Relaxed structures: Fe5GaAl4

Films of Fe5GaAl4 with (110) faces were cut to different thicknesses. Each has the bulk's composition, and bare surfaces. The in-plane lattice was held at the bulk's, and all atoms relaxed.

Fe5GaAl4 (P4/mmm), spin-polarized, relaxed in r2SCAN (doubtful):
{"group": "P4/mmm", "cell": {"a": 3.089, "c": 13.301}, "sites": [["Al", "2h", 0.5, 0.5, 0.0999], ["Al", "2h", 0.5, 0.5, 0.2998], ["Fe", "1a", 0, 0, 0], ["Fe", "2g", 0, 0, 0.2003], ["Fe", "2g", 0, 0, 0.4004], ["Ga", "1d", 0.5, 0.5, 0.5]]}

The (110) surface of Fe5GaAl4 (P4/mmm), 4.0 Å film, spin-polarized, relaxed in PBEsol:
20
Lattice="14.2162 0 0 0 4.0293 0 0 0 15.0152" pbc="T T F"
Al 1.425 0 6.125
Ga 7.108 0 6.092
Al 12.791 0 6.125
Al 4.287 0 6.155
Al 9.929 0 6.155
Fe 5.739 2.015 6.743
Fe 8.477 2.015 6.743
Fe 0 2.015 6.764
Fe 2.844 2.015 6.76
Fe 11.372 2.015 6.76
Fe 0 0 8.251
Fe 2.844 0 8.255
Fe 5.739 0 8.273
Fe 8.477 0 8.273
Fe 11.372 0 8.255
Al 1.425 2.015 8.89
Al 4.287 2.015 8.86
Ga 7.108 2.015 8.923
Al 9.929 2.015 8.86
Al 12.791 2.015 8.89

The (110) surface of Fe5GaAl4 (P4/mmm), 4.0 Å film, spin-polarized, relaxed in r2SCAN (doubtful):
20
Lattice="13.5945 0 0 0 4.2229 0 0 0 15.0152" pbc="T T F"
Al 1.37 0 6.009
Al 4.096 0 5.996
Ga 6.797 0 5.984
Al 9.498 0 5.996
Al 12.225 0 6.009
Fe 5.445 2.111 6.741
Fe 8.149 2.111 6.741
Fe 0 2.111 6.76
Fe 2.738 2.111 6.753
Fe 10.857 2.111 6.753
Fe 0 0 8.256
Fe 2.738 0 8.262
Fe 5.445 0 8.274
Fe 8.149 0 8.274
Fe 10.857 0 8.262
Al 1.37 2.111 9.006
Al 4.096 2.111 9.02
Ga 6.797 2.111 9.032
Al 9.498 2.111 9.02
Al 12.225 2.111 9.006

The (110) surface of Fe5GaAl4 (P4/mmm), 6.0 Å film, spin-polarized, relaxed in PBEsol:
30
Lattice="14.2162 0 0 0 4.0293 0 0 0 17.0304" pbc="T T F"
Ga 7.108 0 6.177
Al 1.423 0 6.389
Al 4.282 0 6.408
Al 9.934 0 6.408
Al 12.793 0 6.389
Fe 0 2.015 6.539
Fe 2.852 2.015 6.548
Fe 5.735 2.015 6.546
Fe 8.482 2.015 6.546
Fe 11.364 2.015 6.548
Fe 0 0 8.515
Fe 2.838 0 8.515
Fe 5.784 0 8.515
Fe 8.433 0 8.515
Fe 11.378 0 8.515
Al 1.422 2.015 8.515
Al 4.273 2.015 8.515
Ga 7.108 2.015 8.515
Al 9.943 2.015 8.515
Al 12.794 2.015 8.515
Fe 0 2.015 10.491
Fe 2.852 2.015 10.483
Fe 5.735 2.015 10.484
Fe 8.482 2.015 10.484
Fe 11.364 2.015 10.483
Al 1.423 0 10.642
Al 4.282 0 10.623
Al 9.934 0 10.623
Al 12.793 0 10.642
Ga 7.108 0 10.854

The (110) surface of Fe5GaAl4 (P4/mmm), 6.0 Å film, spin-polarized, relaxed in r2SCAN (doubtful):
30
Lattice="13.5945 0 0 0 4.2229 0 0 0 17.0304" pbc="T T F"
Ga 6.797 0 5.972
Al 4.091 0 6.148
Al 9.503 0 6.148
Al 1.364 0 6.151
Al 12.231 0 6.151
Fe 0 2.111 6.422
Fe 2.736 2.111 6.416
Fe 5.464 2.111 6.412
Fe 8.13 2.111 6.412
Fe 10.858 2.111 6.416
Fe 0 0 8.515
Fe 2.734 0 8.515
Fe 5.474 0 8.515
Fe 8.121 0 8.515
Fe 10.861 0 8.515
Al 1.367 2.111 8.515
Al 4.092 2.111 8.515
Ga 6.797 2.111 8.515
Al 9.502 2.111 8.515
Al 12.227 2.111 8.515
Fe 0 2.111 10.609
Fe 2.736 2.111 10.614
Fe 5.464 2.111 10.619
Fe 8.13 2.111 10.619
Fe 10.858 2.111 10.614
Al 1.364 0 10.879
Al 4.091 0 10.882
Al 9.503 0 10.882
Al 12.231 0 10.879
Ga 6.797 0 11.058

The (110) surface of Fe5GaAl4 (P4/mmm), 8.1 Å film, spin-polarized, relaxed in PBEsol:
40
Lattice="14.2162 0 0 0 4.0293 0 0 0 19.0456" pbc="T T F"
Ga 7.108 0 6.151
Al 1.429 0 6.284
Al 4.264 0 6.276
Al 9.953 0 6.276
Al 12.787 0 6.284
Fe 2.848 2.015 6.635
Fe 11.368 2.015 6.635
Fe 0 2.015 6.66
Fe 5.732 2.015 6.663
Fe 8.485 2.015 6.663
Fe 0 0 8.343
Fe 5.71 0 8.3
Fe 8.507 0 8.3
Fe 2.855 0 8.356
Fe 11.361 0 8.356
Al 1.431 2.015 8.651
Al 4.259 2.015 8.65
Ga 7.108 2.015 8.678
Al 9.957 2.015 8.65
Al 12.785 2.015 8.651
Al 1.431 0 10.394
Al 4.259 0 10.395
Ga 7.108 0 10.367
Al 9.957 0 10.395
Al 12.785 0 10.394
Fe 0 2.015 10.702
Fe 2.855 2.015 10.69
Fe 5.71 2.015 10.746
Fe 8.507 2.015 10.746
Fe 11.361 2.015 10.69
Fe 0 0 12.386
Fe 2.848 0 12.411
Fe 5.732 0 12.382
Fe 8.485 0 12.382
Fe 11.368 0 12.411
Al 1.429 2.015 12.762
Al 4.264 2.015 12.769
Al 9.953 2.015 12.769
Al 12.787 2.015 12.762
Ga 7.108 2.015 12.894

The (110) surface of Fe5GaAl4 (P4/mmm), 8.1 Å film, spin-polarized, relaxed in r2SCAN (doubtful):
40
Lattice="13.5945 0 0 0 4.2229 0 0 0 19.0456" pbc="T T F"
Al 1.358 0 5.745
Al 4.101 0 5.744
Al 9.494 0 5.744
Al 12.236 0 5.745
Ga 6.797 0 5.777
Fe 0 2.111 6.483
Fe 2.731 2.111 6.486
Fe 5.457 2.111 6.5
Fe 8.138 2.111 6.5
Fe 10.863 2.111 6.486
Fe 0 0 7.981
Fe 2.71 0 7.954
Fe 5.324 0 8.003
Fe 8.271 0 8.003
Fe 10.884 0 7.954
Al 1.355 2.111 8.697
Al 4.045 2.111 8.706
Ga 6.797 2.111 8.705
Al 9.55 2.111 8.706
Al 12.239 2.111 8.697
Al 1.355 0 10.348
Al 4.045 0 10.339
Ga 6.797 0 10.34
Al 9.55 0 10.339
Al 12.239 0 10.348
Fe 5.324 2.111 11.042
Fe 8.271 2.111 11.042
Fe 0 2.111 11.065
Fe 2.71 2.111 11.092
Fe 10.884 2.111 11.092
Fe 5.457 0 12.545
Fe 8.138 0 12.545
Fe 0 0 12.562
Fe 2.731 0 12.56
Fe 10.863 0 12.56
Al 1.358 2.111 13.301
Al 4.101 2.111 13.302
Ga 6.797 2.111 13.269
Al 9.494 2.111 13.302
Al 12.236 2.111 13.301
